Monoclinic PdSnSe3 from first principles

The starting structure is a calculated one from the Alexandria database (agm002239492).

r2SCAN+rVV10: meta-GGA DFT (VASP), gave the structure
HSE06: hybrid DFT (VASP), at the r2SCAN+rVV10 geometry
rev-vdW-DF2: plane-wave DFT (VASP), relaxed for itself

Computing times, on virtual CPUs of a shared Intel Xeon server
Method | k-points | One run
r2SCAN+rVV10 (VASP) | 6×6×3 | 4.1 min on 8 CPUs
rev-vdW-DF2 (VASP) | 6×6×3 | 2.8 min on 2 CPUs
r2SCAN (VASP) | 6×6×3 | 8.3 min on 1 CPU
v2-sregTM (VASP) | 6×6×3 | 5.5 min on 2 CPUs
DD-RSH-CAM (VASP) | 4×4×2 | 14 min on 16 CPUs
HSE06 (VASP) | 4×4×2 | 12 min on 16 CPUs
One run is the wall time to compute the 10-atom cell from scratch, at fixed geometry with those k-points, plus any analysis of its bands, orbitals and charges, which differs between methods. One run of DD-RSH-CAM (VASP) leaves out the run for its permittivity.

The crystal is monoclinic (C2/m). Its primitive cell in JSON:
{"lattice_angstrom": [[0.0, -3.7594, 0.0], [-7.682, 1.8797, 0.0536], [2.7393, 0.0, -9.2046]], "species": ["Se", "Se", "Se", "Se", "Se", "Se", "Pd", "Pd", "Sn", "Sn"], "fractional": [[0.8673, 0.7345, 0.0048], [0.1327, 0.2655, 0.9952], [0.6867, 0.3734, 0.6394], [0.3133, 0.6266, 0.3606], [0.5866, 0.1731, 0.299], [0.4134, 0.8269, 0.701], [0.8788, 0.7575, 0.5268], [0.1212, 0.2425, 0.4732], [0.5871, 0.1742, 0.8125], [0.4129, 0.8258, 0.1875]]}

Sn has 4 Se at 2.53 to 2.57 Å; Pd has 4 Se at 2.47 to 2.48 Å.

Property | r2SCAN+rVV10 | HSE06 | rev-vdW-DF2
Band gap (eV) | 0.80 | 1.45 | 0.44
Formation energy (eV/atom) | −0.373 | n/a | −0.284
Volume per atom (Å³) | 26.53 | n/a | 26.44
Harmonic-mean electron mass (m_e) | 0.315 | n/a | 0.287
Harmonic-mean hole mass (m_e) | 1.07 | n/a | 1.29

In r2SCAN+rVV10 the gap is indirect; the valence edge is mainly Se p; the conduction edge is mainly Pd d and Se p.